Relaxed structures: GaAlP2

In GaAlP2, every P atom was replaced by N or As. Each began in the structure of GaAlP2, and the atoms and the lattice relaxed within its symmetry.

GaAlP2 (C2/m), relaxed in r2SCAN (VASP):
{"group": "C2/m", "cell": {"a": 13.078, "b": 3.85, "c": 6.666, "beta": 99.79}, "sites": [["Al", "4i", 0.1498, 0, 0.7169], ["Ga", "4i", 0.1553, 0.5, 0.2168], ["P", "4i", 0.0855, 0, 0.0299], ["P", "4i", 0.0858, 0.5, 0.5263]]}

GaAlP2 (C2/m), relaxed in PBEsol (VASP):
{"group": "C2/m", "cell": {"a": 13.071, "b": 3.841, "c": 6.65, "beta": 99.78}, "sites": [["Al", "4i", 0.1506, 0, 0.7173], ["Ga", "4i", 0.1547, 0.5, 0.2169], ["P", "4i", 0.0857, 0, 0.0305], ["P", "4i", 0.086, 0.5, 0.526]]}

GaAlP2 (C2/m), relaxed in PBEsol+D3(BJ) (GPAW):
{"group": "C2/m", "cell": {"a": 13.031, "b": 3.825, "c": 6.62, "beta": 99.78}, "sites": [["Al", "4i", 0.1497, 0, 0.7171], ["Ga", "4i", 0.156, 0.5, 0.2172], ["P", "4i", 0.0855, 0, 0.0295], ["P", "4i", 0.0859, 0.5, 0.527]]}

GaAlP2 (C2/m), relaxed in SG4 (VASP):
{"group": "C2/m", "cell": {"a": 13.05, "b": 3.826, "c": 6.624, "beta": 99.76}, "sites": [["Al", "4i", 0.1505, 0, 0.7173], ["Ga", "4i", 0.1547, 0.5, 0.2168], ["P", "4i", 0.0855, 0, 0.0304], ["P", "4i", 0.0858, 0.5, 0.526]]}

GaAlP2 (C2/m), relaxed in PBEsol+D3 (SIESTA):
{"group": "C2/m", "cell": {"a": 13.073, "b": 3.844, "c": 6.654, "beta": 99.79}, "sites": [["Al", "4i", 0.1506, 0, 0.7174], ["Ga", "4i", 0.155, 0.5, 0.2171], ["P", "4i", 0.086, 0, 0.0302], ["P", "4i", 0.0863, 0.5, 0.5268]]}

GaAlN2 (C2/m), relaxed in r2SCAN (VASP):
{"group": "C2/m", "cell": {"a": 11.315, "b": 3.117, "c": 5.397, "beta": 99.14}, "sites": [["Al", "4i", 0.1289, 0, 0.7098], ["Ga", "4i", 0.1457, 0.5, 0.2117], ["N", "4i", 0.0685, 0, 0.0178], ["N", "4i", 0.0699, 0.5, 0.5261]]}

GaAlN2 (C2/m), relaxed in PBEsol (VASP):
{"group": "C2/m", "cell": {"a": 11.315, "b": 3.109, "c": 5.379, "beta": 99.14}, "sites": [["Al", "4i", 0.1305, 0, 0.71], ["Ga", "4i", 0.1447, 0.5, 0.2119], ["N", "4i", 0.0675, 0, 0.018], ["N", "4i", 0.0688, 0.5, 0.5254]]}

GaAlN2 (C2/m), relaxed in PBEsol+D3 (SIESTA):
{"group": "C2/m", "cell": {"a": 11.314, "b": 3.11, "c": 5.382, "beta": 99.12}, "sites": [["Al", "4i", 0.1308, 0, 0.71], ["Ga", "4i", 0.1453, 0.5, 0.2122], ["N", "4i", 0.0679, 0, 0.0179], ["N", "4i", 0.069, 0.5, 0.5257]]}

GaAlAs2 (C2/m), relaxed in r2SCAN (VASP):
{"group": "C2/m", "cell": {"a": 13.583, "b": 4.019, "c": 6.957, "beta": 99.86}, "sites": [["Al", "4i", 0.1526, 0, 0.718], ["As", "4i", 0.0915, 0, 0.0323], ["As", "4i", 0.0918, 0.5, 0.5282], ["Ga", "4i", 0.1593, 0.5, 0.2185]]}

GaAlAs2 (C2/m), relaxed in PBEsol (VASP):
{"group": "C2/m", "cell": {"a": 13.583, "b": 4.015, "c": 6.952, "beta": 99.85}, "sites": [["Al", "4i", 0.1533, 0, 0.7183], ["As", "4i", 0.0918, 0, 0.0329], ["As", "4i", 0.092, 0.5, 0.5278], ["Ga", "4i", 0.159, 0.5, 0.2184]]}

GaAlAs2 (C2/m), relaxed in PBEsol+D3(BJ) (GPAW):
{"group": "C2/m", "cell": {"a": 13.501, "b": 3.987, "c": 6.9, "beta": 99.83}, "sites": [["Al", "4i", 0.1527, 0, 0.718], ["As", "4i", 0.0915, 0, 0.0321], ["As", "4i", 0.0918, 0.5, 0.5283], ["Ga", "4i", 0.1596, 0.5, 0.2184]]}

GaAlAs2 (C2/m), relaxed in SG4 (VASP):
{"group": "C2/m", "cell": {"a": 13.558, "b": 4.003, "c": 6.929, "beta": 99.83}, "sites": [["Al", "4i", 0.1532, 0, 0.718], ["As", "4i", 0.0916, 0, 0.0325], ["As", "4i", 0.0919, 0.5, 0.5275], ["Ga", "4i", 0.159, 0.5, 0.218]]}

GaAlAs2 (C2/m), relaxed in PBEsol+D3 (SIESTA):
{"group": "C2/m", "cell": {"a": 13.579, "b": 4.019, "c": 6.958, "beta": 99.87}, "sites": [["Al", "4i", 0.1535, 0, 0.7184], ["As", "4i", 0.0923, 0, 0.0326], ["As", "4i", 0.0926, 0.5, 0.5287], ["Ga", "4i", 0.1592, 0.5, 0.2188]]}

GaAlAs2 (C2/m), held on the lattice of GaAlP2, relaxed in r2SCAN (VASP):
{"group": "C2/m", "cell": {"a": 13.078, "b": 3.85, "c": 6.666, "beta": 99.79}, "sites": [["Al", "4i", 0.1541, 0, 0.7164], ["As", "4i", 0.0918, 0, 0.0306], ["As", "4i", 0.0921, 0.5, 0.5261], ["Ga", "4i", 0.1595, 0.5, 0.2164]]}

GaAlAs2 (C2/m), held on the lattice of GaAlP2, relaxed in PBEsol (VASP):
{"group": "C2/m", "cell": {"a": 13.071, "b": 3.841, "c": 6.65, "beta": 99.79}, "sites": [["Al", "4i", 0.1549, 0, 0.7161], ["As", "4i", 0.092, 0, 0.0304], ["As", "4i", 0.0923, 0.5, 0.5252], ["Ga", "4i", 0.1593, 0.5, 0.2158]]}

GaAlAs2 (C2/m), held on the lattice of GaAlP2, relaxed in PBEsol+D3 (SIESTA):
{"group": "C2/m", "cell": {"a": 13.073, "b": 3.844, "c": 6.654, "beta": 99.79}, "sites": [["Al", "4i", 0.1548, 0, 0.7167], ["As", "4i", 0.0924, 0, 0.0307], ["As", "4i", 0.0927, 0.5, 0.5266], ["Ga", "4i", 0.1595, 0.5, 0.2167]]}
